Relaxed structures: Li2Zn2AlSb

A uniaxial stress strained Li2Zn2AlSb along [0001]. Positive strain is tensile. The atoms and the rest of the lattice relaxed, so that the only stress is the imposed one.

Li2Zn2AlSb (R3m), unstable to distortion according to a learned potential, relaxed in LDA (GPAW):
{"group": "R3m", "cell": {"a": 4.344, "c": 19.249}, "sites": [["Al", "3a", 0, 0, 0.054], ["Li", "3a", 0, 0, 0.2009], ["Li", "3a", 0, 0, 0.6307], ["Sb", "3a", 0, 0, 0.9152], ["Zn", "3a", 0, 0, 0.4248], ["Zn", "3a", 0, 0, 0.7744]]}

Li2Zn2AlSb (R3m), -1% uniaxial strain along [0001], relaxed in LDA (GPAW):
{"group": "R3m", "cell": {"a": 4.359, "c": 19.057}, "sites": [["Al", "3a", 0, 0, 0.9454], ["Li", "3a", 0, 0, 0.3704], ["Li", "3a", 0, 0, 0.7978], ["Sb", "3a", 0, 0, 0.0849], ["Zn", "3a", 0, 0, 0.2264], ["Zn", "3a", 0, 0, 0.5751]]}

Li2Zn2AlSb (R3m), +1% uniaxial strain along [0001], relaxed in LDA (GPAW):
{"group": "R3m", "cell": {"a": 4.334, "c": 19.442}, "sites": [["Al", "3a", 0, 0, 0.9465], ["Li", "3a", 0, 0, 0.3686], ["Li", "3a", 0, 0, 0.8001], ["Sb", "3a", 0, 0, 0.0846], ["Zn", "3a", 0, 0, 0.225], ["Zn", "3a", 0, 0, 0.5753]]}

Li2Zn2AlSb (R3m), +2% uniaxial strain along [0001], relaxed in LDA (GPAW):
{"group": "R3m", "cell": {"a": 4.325, "c": 19.634}, "sites": [["Al", "3a", 0, 0, 0.0532], ["Li", "3a", 0, 0, 0.1991], ["Li", "3a", 0, 0, 0.6321], ["Sb", "3a", 0, 0, 0.9156], ["Zn", "3a", 0, 0, 0.4246], ["Zn", "3a", 0, 0, 0.7756]]}

Li2Zn2AlSb (R3m), +2% uniaxial strain along [0001], other dimensions held, relaxed in LDA (GPAW):
{"group": "R3m", "cell": {"a": 4.344, "c": 19.634}, "sites": [["Al", "3a", 0, 0, 0.9466], ["Li", "3a", 0, 0, 0.3685], ["Li", "3a", 0, 0, 0.8002], ["Sb", "3a", 0, 0, 0.0844], ["Zn", "3a", 0, 0, 0.2246], ["Zn", "3a", 0, 0, 0.5756]]}
